Relaxed structures: Ti3TaGa2C2

Films of Ti3TaGa2C2 with (11-20) faces were cut to different thicknesses. Each has the bulk's composition, and bare surfaces. The in-plane lattice was held at the bulk's, and all atoms relaxed.

The (11-20) surface of Ti3TaGa2C2 (P3m1), 4.6 Å film, relaxed in r2SCAN:
24
Lattice="13.4357 0 0 0 5.318 0 0 0 16.0511" pbc="T T F"
Ti 13.335 2.735 6.498
C 12.287 4.454 6.535
Ti 6.659 0.766 6.623
Ta 11.141 0.813 6.62
Ti 4.371 2.774 6.615
C 5.525 4.418 6.572
Ga 2.183 1.176 6.666
Ga 8.869 2.363 6.651
Ti 0.065 0.021 8.026
C 5.51 1.763 8.026
C 12.368 1.811 8.026
Ti 6.694 3.52 8.026
Ga 2.128 3.623 8.026
Ta 11.062 3.566 8.026
Ga 8.859 5.198 8.026
Ti 4.333 5.315 8.026
Ti 6.659 0.766 9.428
Ta 11.141 0.813 9.431
Ga 2.183 1.176 9.385
Ga 8.869 2.363 9.4
Ti 4.371 2.774 9.437
C 5.525 4.418 9.479
C 12.287 4.454 9.516
Ti 13.335 2.735 9.553

The (11-20) surface of Ti3TaGa2C2 (P3m1), 4.6 Å film, relaxed in PBEsol:
24
Lattice="13.3715 0 0 0 5.2833 0 0 0 16.0511" pbc="T T F"
Ti 13.308 2.73 6.54
C 12.24 4.423 6.532
Ti 6.624 0.771 6.63
Ti 4.346 2.751 6.626
C 5.498 4.393 6.573
Ta 11.055 0.792 6.658
Ga 2.177 1.135 6.671
Ga 8.822 2.395 6.651
Ti 0.056 0.021 8.026
C 5.48 1.753 8.026
C 12.311 1.786 8.026
Ti 6.646 3.499 8.026
Ta 11.022 3.527 8.026
Ga 2.128 3.612 8.026
Ga 8.793 5.147 8.026
Ti 4.326 5.278 8.026
Ti 6.624 0.771 9.421
Ta 11.055 0.792 9.393
Ga 2.177 1.135 9.38
Ga 8.822 2.395 9.4
Ti 4.346 2.751 9.425
Ti 13.308 2.73 9.511
C 5.498 4.393 9.478
C 12.24 4.423 9.519

The (11-20) surface of Ti3TaGa2C2 (P3m1), 6.1 Å film, relaxed in r2SCAN:
32
Lattice="13.4357 0 0 0 5.318 0 0 0 17.5766" pbc="T T F"
Ta 11.16 0.81 6.536
Ti 13.328 2.712 6.456
C 12.287 4.444 6.528
Ti 6.658 0.752 6.575
Ti 4.388 2.786 6.565
C 5.51 4.436 6.57
Ga 2.174 1.229 6.938
Ga 8.863 2.345 6.903
Ga 8.869 5.171 7.83
C 5.522 1.773 7.942
Ga 2.162 3.681 7.871
Ti 0.021 0.004 8.047
Ti 4.358 0.002 8.046
C 12.305 1.767 7.991
Ti 6.68 3.546 8.044
Ta 11.075 3.541 8.016
Ti 6.68 0.887 9.533
Ti 0.021 2.663 9.529
Ti 4.358 2.661 9.531
Ta 11.075 0.882 9.56
C 5.522 4.432 9.635
C 12.305 4.426 9.586
Ga 2.162 1.022 9.706
Ga 8.869 2.512 9.747
Ga 2.174 3.888 10.638
Ga 8.863 5.004 10.674
Ti 4.388 0.127 11.012
C 5.51 1.777 11.007
C 12.287 1.785 11.048
Ti 6.658 3.411 11.002
Ta 11.16 3.469 11.04
Ti 13.328 0.053 11.12

The (11-20) surface of Ti3TaGa2C2 (P3m1), 6.1 Å film, relaxed in PBEsol:
32
Lattice="13.3715 0 0 0 5.2833 0 0 0 17.5766" pbc="T T F"
Ti 13.277 2.694 6.482
C 12.243 4.414 6.534
Ti 6.615 0.759 6.583
Ta 11.09 0.797 6.565
Ti 4.377 2.753 6.569
C 5.479 4.407 6.58
Ga 2.168 1.205 6.947
Ga 8.815 2.356 6.897
Ga 8.814 5.145 7.847
Ga 2.157 3.653 7.87
C 5.493 1.76 7.958
C 12.255 1.755 7.995
Ta 11.029 3.516 8.027
Ti 0.021 0.003 8.056
Ti 6.638 3.526 8.053
Ti 4.339 5.281 8.056
Ti 6.638 0.885 9.524
Ti 0.021 2.645 9.52
Ti 4.339 2.639 9.521
Ta 11.029 0.875 9.55
C 5.493 4.402 9.619
C 12.255 4.397 9.582
Ga 2.157 1.012 9.706
Ga 8.814 2.504 9.73
Ga 2.168 3.847 10.629
Ga 8.815 4.997 10.679
Ti 4.377 0.111 11.008
C 5.479 1.766 10.997
C 12.243 1.773 11.043
Ti 6.615 3.401 10.993
Ta 11.09 3.439 11.012
Ti 13.277 0.053 11.095

The (11-20) surface of Ti3TaGa2C2 (P3m1), 7.6 Å film, relaxed in r2SCAN:
40
Lattice="13.4357 0 0 0 5.318 0 0 0 19.1021" pbc="T T F"
Ta 11.147 0.819 6.536
Ti 13.329 2.703 6.485
C 12.284 4.446 6.5
Ti 6.682 0.761 6.583
Ti 4.373 2.792 6.602
C 5.524 4.434 6.557
Ga 8.854 2.373 6.795
Ga 2.19 1.196 6.901
Ga 8.874 5.198 7.871
Ti 0.002 0.011 7.99
Ti 4.384 0.001 8.014
C 5.537 1.768 7.959
C 12.291 1.764 8.009
Ti 6.686 3.538 7.998
Ta 11.062 3.541 7.96
Ga 2.153 3.659 7.973
Ga 2.186 0.822 9.551
Ti 6.706 0.885 9.551
Ta 11.03 0.87 9.551
Ti 4.376 2.649 9.551
Ti 13.413 2.647 9.551
Ga 8.844 2.771 9.551
C 5.541 4.427 9.551
C 12.283 4.417 9.551
Ti 0.002 0.011 11.112
Ti 4.384 0.001 11.089
C 5.537 1.768 11.143
C 12.291 1.764 11.093
Ti 6.686 3.538 11.104
Ta 11.062 3.541 11.142
Ga 2.153 3.659 11.129
Ga 8.874 5.198 11.232
Ga 2.19 1.196 12.201
Ga 8.854 2.373 12.308
Ti 6.682 0.761 12.519
Ti 4.373 2.792 12.5
C 5.524 4.434 12.545
Ta 11.147 0.819 12.566
Ti 13.329 2.703 12.617
C 12.284 4.446 12.602

The (11-20) surface of Ti3TaGa2C2 (P3m1), 7.6 Å film, relaxed in PBEsol:
40
Lattice="13.3715 0 0 0 5.2833 0 0 0 19.1021" pbc="T T F"
Ti 13.281 2.688 6.519
C 12.229 4.415 6.511
Ti 6.64 0.77 6.598
Ta 11.078 0.811 6.563
Ti 4.361 2.762 6.613
C 5.499 4.405 6.574
Ga 8.806 2.386 6.791
Ga 2.182 1.166 6.906
Ga 8.821 5.179 7.897
Ti 0 0.008 7.999
C 5.507 1.757 7.981
C 12.239 1.753 8.015
Ti 6.65 3.519 8.011
Ta 11.012 3.516 7.975
Ga 2.147 3.629 7.974
Ti 4.364 5.28 8.023
Ga 2.177 0.809 9.551
Ti 6.663 0.881 9.551
Ta 10.992 0.867 9.551
Ti 4.353 2.633 9.551
Ti 13.354 2.628 9.551
Ga 8.797 2.733 9.551
C 5.511 4.398 9.551
C 12.23 4.388 9.551
Ti 0 0.008 11.103
C 5.507 1.757 11.121
C 12.239 1.753 11.088
Ti 6.65 3.519 11.091
Ta 11.012 3.516 11.127
Ga 2.147 3.629 11.128
Ti 4.364 5.28 11.08
Ga 8.821 5.179 11.206
Ga 2.182 1.166 12.196
Ga 8.806 2.386 12.312
Ti 6.64 0.77 12.504
Ta 11.078 0.811 12.539
Ti 4.361 2.762 12.49
C 5.499 4.405 12.528
Ti 13.281 2.688 12.584
C 12.229 4.415 12.591
